Crystal record: MnFe3CoNi3 (Imm2)

MnFe3CoNi3 was derived from MnFe3PtNi3 (Imm2; itself made from NiFe by substitution) by replacing Pt by Co.

PBEsol: plane-wave DFT (Quantum ESPRESSO), gave the structure
MACE-MPA-0: machine-learned potential, relaxed for itself

Computing times, on virtual CPUs of a shared Intel Xeon server
Method | k-points | One run
PBEsol (Quantum ESPRESSO) | 10×10×10 | 17 min on 16 CPUs
MACE-MPA-0 | n/a | under 1 s on 1 CPU
PBEsol+DMFT (w2dynamics) | 10×10×10 | not given
One run is the wall time to compute the 8-atom cell from scratch, at fixed geometry with those k-points, plus any analysis of its bands, orbitals and charges, which differs between methods. DMFT's k-points and times are for primitive cells, which can have fewer atoms, and one run covers its bands and all the iterations of its loop.

The formation energy's elemental references include antiferromagnetic fcc Mn. The density of states is a broadened average over interpolated bands, and can be 20% or more from the value at the Fermi level itself. The spins were started parallel, and another order may lie lower.

The crystal is orthorhombic (Imm2). Its primitive cell in fractional coordinates:
a, b, c = 3.487, 3.499, 7.403 Å; α, β, γ = 103.67°, 76.38°, 90°
Mn 0.7518 0.2482 0.4964
Fe 0.9984 0.0016 0.0031
Fe 0.4991 0.5009 0.0017
Fe 0.2511 0.7489 0.4978
Ni 0.6259 0.8741 0.7483
Ni 0.1255 0.3745 0.749
Ni 0.8745 0.6255 0.251
Co 0.3737 0.1263 0.2526

At 0 K, MACE-MPA-0 finds no imaginary vibration in a supercell of 32 atoms.

Formation energy (eV/atom): PBEsol gives 0.014, MACE-MPA-0 gives −0.022
Spin moment per atom (μB): PBEsol gives 1.43
Volume per atom (Å³): PBEsol gives 10.64, MACE-MPA-0 gives 11.51
Bulk modulus (GPa): MACE-MPA-0 gives 152
Density of states at E_F (states/eV per atom): PBEsol gives 1.25

It has no band gap in PBEsol, and the states at the Fermi level are mainly Fe d, Ni d and Mn d. Dynamical mean-field theory (PBEsol+DMFT in w2dynamics; U = 7.3 eV and J = 0.88 eV on Co d; U = 6.6 eV and J = 0.82 eV on Fe d; U = 6 eV and J = 0.76 eV on Mn d; U = 8.5 eV and J = 0.93 eV on Ni d) describes the paramagnet at 600 K. Such results depend on U and J. The paramagnet is a bad metal, in which d electrons of Mn and Fe scatter too strongly to form quasiparticles, so it has no mass enhancement. It has unscreened d moments of up to 2.5 μB.